Relaxed structures: Sc5In2N7

A uniaxial stress strained Sc5In2N7 along [001]. Positive strain is tensile. The atoms and the rest of the lattice relaxed, so that the only stress is the imposed one.

Sc5In2N7 (I4/mmm), -1.5% uniaxial strain along [001], relaxed in PBE (VASP):
{"group": "I4/mmm", "cell": {"a": 3.241, "c": 31.749}, "sites": [["In", "4e", 0, 0, 0.0728], ["N", "2a", 0, 0, 0], ["N", "4e", 0, 0, 0.1462], ["N", "4e", 0, 0, 0.2851], ["N", "4e", 0, 0, 0.4275], ["Sc", "2b", 0, 0, 0.5], ["Sc", "4e", 0, 0, 0.2151], ["Sc", "4e", 0, 0, 0.3552]]}

Sc5In2N7 (I4/mmm), -0.75% uniaxial strain along [001], relaxed in PBE (VASP):
{"group": "I4/mmm", "cell": {"a": 3.235, "c": 31.991}, "sites": [["In", "4e", 0, 0, 0.0728], ["N", "2a", 0, 0, 0], ["N", "4e", 0, 0, 0.1464], ["N", "4e", 0, 0, 0.2851], ["N", "4e", 0, 0, 0.4274], ["Sc", "2b", 0, 0, 0.5], ["Sc", "4e", 0, 0, 0.2152], ["Sc", "4e", 0, 0, 0.355]]}

Sc5In2N7 (I4/mmm), +0.75% uniaxial strain along [001], relaxed in PBE (VASP):
{"group": "I4/mmm", "cell": {"a": 3.222, "c": 32.475}, "sites": [["In", "4e", 0, 0, 0.073], ["N", "2a", 0, 0, 0], ["N", "4e", 0, 0, 0.1468], ["N", "4e", 0, 0, 0.285], ["N", "4e", 0, 0, 0.4272], ["Sc", "2b", 0, 0, 0.5], ["Sc", "4e", 0, 0, 0.2153], ["Sc", "4e", 0, 0, 0.3546]]}

Sc5In2N7 (I4/mmm), +1.5% uniaxial strain along [001], relaxed in PBE (VASP):
{"group": "I4/mmm", "cell": {"a": 3.217, "c": 32.716}, "sites": [["In", "4e", 0, 0, 0.0731], ["N", "2a", 0, 0, 0], ["N", "4e", 0, 0, 0.147], ["N", "4e", 0, 0, 0.2849], ["N", "4e", 0, 0, 0.4271], ["Sc", "2b", 0, 0, 0.5], ["Sc", "4e", 0, 0, 0.2153], ["Sc", "4e", 0, 0, 0.3544]]}

Sc5In2N7 (I4/mmm), +1.5% uniaxial strain along [001], other dimensions held, relaxed in PBE (VASP):
{"group": "I4/mmm", "cell": {"a": 3.228, "c": 32.716}, "sites": [["In", "4e", 0, 0, 0.0731], ["N", "2a", 0, 0, 0], ["N", "4e", 0, 0, 0.147], ["N", "4e", 0, 0, 0.2849], ["N", "4e", 0, 0, 0.4271], ["Sc", "2b", 0, 0, 0.5], ["Sc", "4e", 0, 0, 0.2153], ["Sc", "4e", 0, 0, 0.3544]]}
